Computed properties of ScSbO3 (R-3)

This crystal was built from BiSbO3 (R-3) by replacing Bi by Sc.

How was it computed?
The geometry is from r2SCAN (VASP, 520 eV cutoff) under symmetry constraints. Single-point runs followed with G0W0@PBE (VASP). Values from PBEsol (VASP) follow a separate relaxation.

Computing times, on virtual CPUs of a shared server
Method | k-points | One run
r2SCAN (VASP) | 5×5×5 | 3.8 min on 1 CPU
PBEsol (VASP) | 5×5×5 | 2.5 min on 1 CPU
MS2 (VASP) | 5×5×5 | 3.9 min on 1 CPU
G0W0@PBE (VASP) | 2×2×2 | 7.6 min on 8 CPUs
One run is the wall time to compute the 10-atom cell from scratch, at fixed geometry with those k-points, plus any analysis of its bands, orbitals and charges, which differs between methods.

The G0W0@PBE gap is rough, as its k-mesh is coarse.

Where are the atoms?
The crystal is trigonal (R-3). Its primitive cell in fractional coordinates:
a, b, c = 5.818, 5.818, 5.818 Å; α, β, γ = 59.26°, 59.26°, 59.26°
O 0.1761 0.5499 0.0349
O 0.0349 0.1761 0.5499
O 0.5499 0.0349 0.1761
O 0.4501 0.9651 0.8239
O 0.9651 0.8239 0.4501
O 0.8239 0.4501 0.9651
Sb 0.6508 0.6508 0.6508
Sb 0.3492 0.3492 0.3492
Sc 0.8598 0.8598 0.8598
Sc 0.1402 0.1402 0.1402

What is known of its stability?
At 0 K, the machine-learned potential MACE-MPA-0 finds no imaginary vibration in a supercell of 80 atoms.

What does the calculation predict?
Band gap (eV): r2SCAN gives 3.02, G0W0@PBE gives 3.83, PBEsol gives 2.42
Formation energy (eV/atom): r2SCAN gives −2.520, PBEsol gives −2.406
Volume per atom (Å³): r2SCAN gives 13.69, PBEsol gives 13.17
Harmonic-mean electron mass (m_e): r2SCAN gives 0.776, PBEsol gives 0.738

In r2SCAN the gap is indirect; the valence edge is mainly O p; the conduction edge is mainly Sc d and Sb p. The machine-learned potential MACE-MPA-0 disagrees on the volume per atom, giving 15.27 Å³.